Relaxed structures: Hf5Zr2C7

Biaxial strain was applied to Hf5Zr2C7 in the (001) plane. Positive strain is tensile. The atoms and the rest of the lattice relaxed, so that the only stress is the imposed one.

Hf5Zr2C7 (I4/mmm), -1% biaxial strain in the (001) plane, relaxed in PBEsol (VASP):
{"group": "I4/mmm", "cell": {"a": 3.238, "c": 32.482}, "sites": [["C", "2b", 0, 0, 0.5], ["C", "4e", 0, 0, 0.0717], ["C", "4e", 0, 0, 0.2145], ["C", "4e", 0, 0, 0.3563], ["Hf", "2a", 0, 0, 0], ["Hf", "4e", 0, 0, 0.1435], ["Hf", "4e", 0, 0, 0.2855], ["Zr", "4e", 0, 0, 0.4282]]}

Hf5Zr2C7 (I4/mmm), -2% biaxial strain in the (001) plane, relaxed in PBEsol (VASP):
{"group": "I4/mmm", "cell": {"a": 3.205, "c": 32.615}, "sites": [["C", "2b", 0, 0, 0.5], ["C", "4e", 0, 0, 0.0717], ["C", "4e", 0, 0, 0.2145], ["C", "4e", 0, 0, 0.3563], ["Hf", "2a", 0, 0, 0], ["Hf", "4e", 0, 0, 0.1435], ["Hf", "4e", 0, 0, 0.2855], ["Zr", "4e", 0, 0, 0.4282]]}

Hf5Zr2C7 (I4/mmm), -3% biaxial strain in the (001) plane, relaxed in PBEsol (VASP):
{"group": "I4/mmm", "cell": {"a": 3.172, "c": 32.754}, "sites": [["C", "2b", 0, 0, 0.5], ["C", "4e", 0, 0, 0.0718], ["C", "4e", 0, 0, 0.2145], ["C", "4e", 0, 0, 0.3563], ["Hf", "2a", 0, 0, 0], ["Hf", "4e", 0, 0, 0.1435], ["Hf", "4e", 0, 0, 0.2855], ["Zr", "4e", 0, 0, 0.4282]]}

Hf5Zr2C7 (I4/mmm), -3% biaxial strain in the (001) plane, other dimensions held, relaxed in PBEsol (VASP):
{"group": "I4/mmm", "cell": {"a": 3.172, "c": 32.354}, "sites": [["C", "2b", 0, 0, 0.5], ["C", "4e", 0, 0, 0.0717], ["C", "4e", 0, 0, 0.2145], ["C", "4e", 0, 0, 0.3564], ["Hf", "2a", 0, 0, 0], ["Hf", "4e", 0, 0, 0.1435], ["Hf", "4e", 0, 0, 0.2855], ["Zr", "4e", 0, 0, 0.4282]]}
